Relaxed structures: LaCuAuGe2

In LaCuAuGe2, every Ge atom was replaced by Ga or Sn. Each began in the structure of LaCuAuGe2, and the atoms and the lattice relaxed within its symmetry.

LaCuAuGe2 (I-4m2), relaxed in PBEsol (our DFT code):
{"group": "I-4m2", "cell": {"a": 4.27, "c": 10.419}, "sites": [["Au", "2d", 0, 0.5, 0.75], ["Cu", "2c", 0, 0.5, 0.25], ["Ge", "4e", 0, 0, 0.3809], ["La", "2a", 0, 0, 0]]}

LaCuAuGe2 (I-4m2), relaxed in vdW-DF3-opt1 (Quantum ESPRESSO):
{"group": "I-4m2", "cell": {"a": 4.291, "c": 10.444}, "sites": [["Au", "2d", 0, 0.5, 0.75], ["Cu", "2c", 0, 0.5, 0.25], ["Ge", "4e", 0, 0, 0.3811], ["La", "2a", 0, 0, 0]]}

LaCuAuGe2 (I-4m2), relaxed in PBEsol+D3(BJ) (VASP):
{"group": "I-4m2", "cell": {"a": 4.211, "c": 10.348}, "sites": [["Au", "2d", 0, 0.5, 0.75], ["Cu", "2c", 0, 0.5, 0.25], ["Ge", "4e", 0, 0, 0.3817], ["La", "2a", 0, 0, 0]]}

LaCuAuGe2 (I-4m2), relaxed in r2SCAN+SOC (our DFT code):
{"group": "I-4m2", "cell": {"a": 4.316, "c": 10.455}, "sites": [["Au", "2d", 0, 0.5, 0.75], ["Cu", "2c", 0, 0.5, 0.25], ["Ge", "4e", 0, 0, 0.3805], ["La", "2a", 0, 0, 0]]}

LaCuAuGe2 (I-4m2), relaxed in HSE06 (our DFT code):
{"group": "I-4m2", "cell": {"a": 4.309, "c": 10.533}, "sites": [["Au", "2d", 0, 0.5, 0.75], ["Cu", "2c", 0, 0.5, 0.25], ["Ge", "4e", 0, 0, 0.3816], ["La", "2a", 0, 0, 0]]}

LaCuAuGe2 (I-4m2), relaxed in vdW-DF-cx (SIESTA):
{"group": "I-4m2", "cell": {"a": 4.306, "c": 10.477}, "sites": [["Au", "2d", 0, 0.5, 0.75], ["Cu", "2c", 0, 0.5, 0.25], ["Ge", "4e", 0, 0, 0.3814], ["La", "2a", 0, 0, 0]]}

LaCuAuGa2 (I-4m2), relaxed in PBEsol (our DFT code):
{"group": "I-4m2", "cell": {"a": 4.371, "c": 10.056}, "sites": [["Au", "2d", 0, 0.5, 0.75], ["Cu", "2c", 0, 0.5, 0.25], ["Ga", "4e", 0, 0, 0.3769], ["La", "2a", 0, 0, 0]]}

LaCuAuGa2 (I-4m2), relaxed in vdW-DF3-opt1 (Quantum ESPRESSO):
{"group": "I-4m2", "cell": {"a": 4.396, "c": 10.028}, "sites": [["Au", "2d", 0, 0.5, 0.75], ["Cu", "2c", 0, 0.5, 0.25], ["Ga", "4e", 0, 0, 0.377], ["La", "2a", 0, 0, 0]]}

LaCuAuGa2 (I-4m2), relaxed in PBEsol+D3(BJ) (VASP):
{"group": "I-4m2", "cell": {"a": 4.309, "c": 9.949}, "sites": [["Au", "2d", 0, 0.5, 0.75], ["Cu", "2c", 0, 0.5, 0.25], ["Ga", "4e", 0, 0, 0.3781], ["La", "2a", 0, 0, 0]]}

LaCuAuGa2 (I-4m2), relaxed in r2SCAN+SOC (our DFT code):
{"group": "I-4m2", "cell": {"a": 4.404, "c": 10.137}, "sites": [["Au", "2d", 0, 0.5, 0.75], ["Cu", "2c", 0, 0.5, 0.25], ["Ga", "4e", 0, 0, 0.3761], ["La", "2a", 0, 0, 0]]}

LaCuAuGa2 (I-4m2), relaxed in HSE06 (our DFT code):
{"group": "I-4m2", "cell": {"a": 4.455, "c": 10.059}, "sites": [["Au", "2d", 0, 0.5, 0.75], ["Cu", "2c", 0, 0.5, 0.25], ["Ga", "4e", 0, 0, 0.3756], ["La", "2a", 0, 0, 0]]}

LaCuAuGa2 (I-4m2), relaxed in vdW-DF-cx (SIESTA):
{"group": "I-4m2", "cell": {"a": 4.404, "c": 10.096}, "sites": [["Au", "2d", 0, 0.5, 0.75], ["Cu", "2c", 0, 0.5, 0.25], ["Ga", "4e", 0, 0, 0.3775], ["La", "2a", 0, 0, 0]]}

LaCuAuSn2 (I-4m2), unstable to distortion according to a learned potential, relaxed in PBEsol (our DFT code):
{"group": "I-4m2", "cell": {"a": 4.501, "c": 11.148}, "sites": [["Au", "2d", 0, 0.5, 0.75], ["Cu", "2c", 0, 0.5, 0.25], ["La", "2a", 0, 0, 0], ["Sn", "4e", 0, 0, 0.3755]]}

LaCuAuSn2 (I-4m2), unstable to distortion according to a learned potential, relaxed in vdW-DF3-opt1 (Quantum ESPRESSO):
{"group": "I-4m2", "cell": {"a": 4.522, "c": 11.169}, "sites": [["Au", "2d", 0, 0.5, 0.75], ["Cu", "2c", 0, 0.5, 0.25], ["La", "2a", 0, 0, 0], ["Sn", "4e", 0, 0, 0.3754]]}

LaCuAuSn2 (I-4m2), unstable to distortion according to a learned potential, relaxed in PBEsol+D3(BJ) (VASP):
{"group": "I-4m2", "cell": {"a": 4.427, "c": 11.076}, "sites": [["Au", "2d", 0, 0.5, 0.75], ["Cu", "2c", 0, 0.5, 0.25], ["La", "2a", 0, 0, 0], ["Sn", "4e", 0, 0, 0.3765]]}

LaCuAuSn2 (I-4m2), unstable to distortion according to a learned potential, relaxed in r2SCAN+SOC (our DFT code):
{"group": "I-4m2", "cell": {"a": 4.554, "c": 11.172}, "sites": [["Au", "2d", 0, 0.5, 0.75], ["Cu", "2c", 0, 0.5, 0.25], ["La", "2a", 0, 0, 0], ["Sn", "4e", 0, 0, 0.3745]]}

LaCuAuSn2 (I-4m2), unstable to distortion according to a learned potential, relaxed in HSE06 (our DFT code):
{"group": "I-4m2", "cell": {"a": 4.536, "c": 11.294}, "sites": [["Au", "2d", 0, 0.5, 0.75], ["Cu", "2c", 0, 0.5, 0.25], ["La", "2a", 0, 0, 0], ["Sn", "4e", 0, 0, 0.3763]]}

LaCuAuSn2 (I-4m2), unstable to distortion according to a learned potential, relaxed in vdW-DF-cx (SIESTA):
{"group": "I-4m2", "cell": {"a": 4.531, "c": 11.255}, "sites": [["Au", "2d", 0, 0.5, 0.75], ["Cu", "2c", 0, 0.5, 0.25], ["La", "2a", 0, 0, 0], ["Sn", "4e", 0, 0, 0.3763]]}

LaCuAuSn2 (I-4m2), held on the lattice of LaCuAuGe2, relaxed in r2SCAN (our DFT code):
{"group": "I-4m2", "cell": {"a": 4.317, "c": 10.481}, "sites": [["Au", "2d", 0, 0.5, 0.75], ["Cu", "2c", 0, 0.5, 0.25], ["La", "2a", 0, 0, 0], ["Sn", "4e", 0, 0, 0.3764]]}

LaCuAuSn2 (I-4m2), held on the lattice of LaCuAuGe2, relaxed in PBEsol (our DFT code):
{"group": "I-4m2", "cell": {"a": 4.27, "c": 10.419}, "sites": [["Au", "2d", 0, 0.5, 0.75], ["Cu", "2c", 0, 0.5, 0.25], ["La", "2a", 0, 0, 0], ["Sn", "4e", 0, 0, 0.3771]]}

LaCuAuSn2 (I-4m2), held on the lattice of LaCuAuGe2, relaxed in vdW-DF3-opt1 (Quantum ESPRESSO):
{"group": "I-4m2", "cell": {"a": 4.291, "c": 10.444}, "sites": [["Au", "2d", 0, 0.5, 0.75], ["Cu", "2c", 0, 0.5, 0.25], ["La", "2a", 0, 0, 0], ["Sn", "4e", 0, 0, 0.377]]}

LaCuAuSn2 (I-4m2), held on the lattice of LaCuAuGe2, relaxed in PBEsol+D3(BJ) (VASP):
{"group": "I-4m2", "cell": {"a": 4.212, "c": 10.348}, "sites": [["Au", "2d", 0, 0.5, 0.75], ["Cu", "2c", 0, 0.5, 0.25], ["La", "2a", 0, 0, 0], ["Sn", "4e", 0, 0, 0.3778]]}

LaCuAuSn2 (I-4m2), held on the lattice of LaCuAuGe2, relaxed in r2SCAN+SOC (our DFT code):
{"group": "I-4m2", "cell": {"a": 4.316, "c": 10.455}, "sites": [["Au", "2d", 0, 0.5, 0.75], ["Cu", "2c", 0, 0.5, 0.25], ["La", "2a", 0, 0, 0], ["Sn", "4e", 0, 0, 0.3762]]}

LaCuAuSn2 (I-4m2), held on the lattice of LaCuAuGe2, relaxed in HSE06 (our DFT code):
{"group": "I-4m2", "cell": {"a": 4.309, "c": 10.533}, "sites": [["Au", "2d", 0, 0.5, 0.75], ["Cu", "2c", 0, 0.5, 0.25], ["La", "2a", 0, 0, 0], ["Sn", "4e", 0, 0, 0.3771]]}

LaCuAuSn2 (I-4m2), held on the lattice of LaCuAuGe2, relaxed in vdW-DF-cx (SIESTA):
{"group": "I-4m2", "cell": {"a": 4.306, "c": 10.479}, "sites": [["Au", "2d", 0, 0.5, 0.75], ["Cu", "2c", 0, 0.5, 0.25], ["La", "2a", 0, 0, 0], ["Sn", "4e", 0, 0, 0.3775]]}
